Relaxed structures: Pt4NiAu

One point defect at a time was put into Pt4NiAu: Ni vacancy; Pt vacancy (next to 4 Au and 8 Pt); Pt vacancy (next to 4 Ni and 8 Pt). The perfect cell has 24 atoms. Its lattice was held, and the atoms relaxed.

A neutral Ni vacancy in Pt4NiAu (P4/mmm), 24-atom cell, spin-polarized, relaxed in r2SCAN:
{"group": "I4/mmm", "cell": {"a": 5.547, "c": 23.292}, "sites": [["Au", "8f", 0.25, 0.25, 0.25], ["Ni", "2b", 0, 0, 0.5], ["Ni", "4c", 0, 0.5, 0], ["Pt", "4e", 0, 0, 0.1578], ["Pt", "4e", 0, 0, 0.3408], ["Pt", "8g", 0, 0.5, 0.1578], ["Pt", "16m", 0.2469, 0.2469, 0.0711]]}

A neutral Ni vacancy in Pt4NiAu (P4/mmm), 24-atom cell, spin-polarized, relaxed in PBEsol:
{"group": "I4/mmm", "cell": {"a": 5.523, "c": 22.972}, "sites": [["Au", "8f", 0.25, 0.25, 0.25], ["Ni", "2b", 0, 0, 0.5], ["Ni", "4c", 0, 0.5, 0], ["Pt", "4e", 0, 0, 0.1574], ["Pt", "4e", 0, 0, 0.3405], ["Pt", "8g", 0, 0.5, 0.1568], ["Pt", "16m", 0.2473, 0.2473, 0.0709]]}

A neutral Pt vacancy (next to 4 Au and 8 Pt) in Pt4NiAu (P4/mmm), 24-atom cell, spin-polarized, relaxed in r2SCAN:
{"group": "I4mm", "cell": {"a": 5.547, "c": 23.292}, "sites": [["Au", "8c", 0.248, 0.248, 0.2473], ["Ni", "2a", 0, 0, 0.0018], ["Ni", "2a", 0, 0, 0.5003], ["Ni", "4b", 0, 0.5, 0.0015], ["Pt", "2a", 0, 0, 0.3392], ["Pt", "2a", 0, 0, 0.659], ["Pt", "2a", 0, 0, 0.8418], ["Pt", "4b", 0, 0.5, 0.1593], ["Pt", "4b", 0, 0.5, 0.3388], ["Pt", "8c", 0.2477, 0.2477, 0.0755], ["Pt", "8c", 0.2496, 0.2496, 0.427]]}

A neutral Pt vacancy (next to 4 Au and 8 Pt) in Pt4NiAu (P4/mmm), 24-atom cell, spin-polarized, relaxed in PBEsol:
{"group": "I4mm", "cell": {"a": 5.523, "c": 22.972}, "sites": [["Au", "8c", 0.248, 0.248, 0.2474], ["Ni", "2a", 0, 0, 0.0015], ["Ni", "2a", 0, 0, 0.5006], ["Ni", "4b", 0, 0.5, 0.0015], ["Pt", "2a", 0, 0, 0.3391], ["Pt", "2a", 0, 0, 0.6591], ["Pt", "2a", 0, 0, 0.8413], ["Pt", "4b", 0, 0.5, 0.1593], ["Pt", "4b", 0, 0.5, 0.3388], ["Pt", "8c", 0.2471, 0.2471, 0.0758], ["Pt", "8c", 0.2495, 0.2495, 0.4267]]}

A neutral Pt vacancy (next to 4 Ni and 8 Pt) in Pt4NiAu (P4/mmm), 24-atom cell, spin-polarized, relaxed in r2SCAN:
{"group": "I4mm", "cell": {"a": 5.547, "c": 23.292}, "sites": [["Au", "2a", 0, 0, 0.4985], ["Au", "2a", 0, 0, 0.9996], ["Au", "4b", 0, 0.5, 0.4985], ["Ni", "8c", 0.2472, 0.2472, 0.2522], ["Pt", "2a", 0, 0, 0.1794], ["Pt", "2a", 0, 0, 0.6753], ["Pt", "2a", 0, 0, 0.8234], ["Pt", "4b", 0, 0.5, 0.1783], ["Pt", "4b", 0, 0.5, 0.3234], ["Pt", "8c", 0.246, 0.246, 0.407], ["Pt", "8c", 0.2494, 0.2494, 0.0908]]}

A neutral Pt vacancy (next to 4 Ni and 8 Pt) in Pt4NiAu (P4/mmm), 24-atom cell, spin-polarized, relaxed in PBEsol:
{"group": "I4mm", "cell": {"a": 5.523, "c": 22.972}, "sites": [["Au", "2a", 0, 0, 0.4985], ["Au", "2a", 0, 0, 0.9997], ["Au", "4b", 0, 0.5, 0.4983], ["Ni", "8c", 0.2439, 0.2439, 0.2525], ["Pt", "2a", 0, 0, 0.1778], ["Pt", "2a", 0, 0, 0.6781], ["Pt", "2a", 0, 0, 0.8227], ["Pt", "4b", 0, 0.5, 0.1787], ["Pt", "4b", 0, 0.5, 0.3233], ["Pt", "8c", 0.2462, 0.2462, 0.4061], ["Pt", "8c", 0.2494, 0.2494, 0.5912]]}
